Relaxed structures: CaLaInGa

Films of CaLaInGa with (110) faces were cut to different thicknesses. Each has the bulk's composition, and bare surfaces. The in-plane lattice was held at the bulk's, and all atoms relaxed.

CaLaInGa (F-43m), relaxed in PBEsol (Quantum ESPRESSO):
{"group": "F-43m", "cell": {"a": 7.534}, "sites": [["Ca", "4a", 0, 0, 0], ["Ga", "4d", 0.25, 0.25, 0.75], ["In", "4c", 0.25, 0.25, 0.25], ["La", "4b", 0, 0, 0.5]]}

The (110) surface of CaLaInGa (F-43m), 5.3 Å film, relaxed in r2SCAN (VASP):
8
Lattice="7.638 0 0 0 5.4009 0 0 0 15.6645" pbc="T T F"
Ca 3.817 2.7 6.122
In 6.012 0 6.255
Ga 1.599 0 6.748
La 0.029 2.7 6.84
La 3.848 0 8.825
Ga 5.418 2.7 8.917
In 2.193 2.7 9.409
Ca 7.636 0 9.543

The (110) surface of CaLaInGa (F-43m), 5.3 Å film, relaxed in PBEsol (Quantum ESPRESSO):
8
Lattice="7.5338 0 0 0 5.3272 0 0 0 15.6645" pbc="T T F"
Ca 3.741 2.664 6.233
In 5.771 0 6.548
La 0.052 2.664 6.513
Ga 1.736 0 6.872
Ga 5.503 2.664 8.792
In 2.004 2.664 9.116
La 3.819 0 9.151
Ca 7.508 0 9.431

The (110) surface of CaLaInGa (F-43m), 8.0 Å film, relaxed in r2SCAN (VASP) (doubtful: the cell's symmetry or starting geometry may have kept it from a lower structure):
12
Lattice="7.638 0 0 0 5.4009 0 0 0 18.329" pbc="T T F"
In 5.745 0 6.346
Ca 3.798 2.7 6.324
Ga 1.861 0 6.591
La 0.011 2.7 6.641
La 3.875 0 9.165
Ca 7.602 0 9.165
In 2.011 2.7 9.165
Ga 5.689 2.7 9.165
Ga 1.861 0 11.738
La 0.011 2.7 11.688
In 5.745 0 11.983
Ca 3.798 2.7 12.005

The (110) surface of CaLaInGa (F-43m), 8.0 Å film, relaxed in PBEsol (Quantum ESPRESSO) (doubtful: the cell's symmetry or starting geometry may have kept it from a lower structure):
12
Lattice="7.5338 0 0 0 5.3272 0 0 0 18.329" pbc="T T F"
In 5.666 0 6.411
Ca 3.745 2.664 6.358
Ga 1.836 0 6.648
La 0.012 2.664 6.675
La 3.822 0 9.165
Ca 7.496 0 9.165
In 1.991 2.664 9.165
Ga 5.608 2.664 9.165
Ga 1.836 0 11.681
La 0.012 2.664 11.654
In 5.666 0 11.918
Ca 3.745 2.664 11.971

The (110) surface of CaLaInGa (F-43m), 10.7 Å film, relaxed in r2SCAN (VASP):
16
Lattice="7.638 0 0 0 5.4009 0 0 0 20.9936" pbc="T T F"
Ca 3.765 2.7 6.081
La 7.585 2.7 6.445
In 5.42 0 6.545
Ga 2.191 0 6.717
In 2.116 2.7 8.855
Ga 5.596 2.7 8.897
Ca 0.01 0 9.096
La 3.869 0 9.581
La 0.05 2.7 11.413
Ca 3.829 2.7 11.897
Ga 1.777 0 12.097
In 5.935 0 12.139
Ga 6.01 2.7 14.277
In 1.601 2.7 14.449
La 3.766 0 14.549
Ca 7.584 0 14.913

The (110) surface of CaLaInGa (F-43m), 10.7 Å film, relaxed in PBEsol (Quantum ESPRESSO):
16
Lattice="7.5338 0 0 0 5.3272 0 0 0 20.9936" pbc="T T F"
Ca 3.721 2.664 6.113
La 7.496 2.664 6.495
In 5.393 0 6.629
Ga 2.104 0 6.769
In 2.096 2.664 8.868
Ga 5.508 2.664 8.899
Ca 0.009 0 9.146
La 3.808 0 9.594
La 0.041 2.664 11.399
Ca 3.776 2.664 11.847
Ga 1.741 0 12.094
In 5.862 0 12.126
Ga 5.871 2.664 14.224
In 1.626 2.664 14.365
La 3.73 0 14.499
Ca 7.488 0 14.88
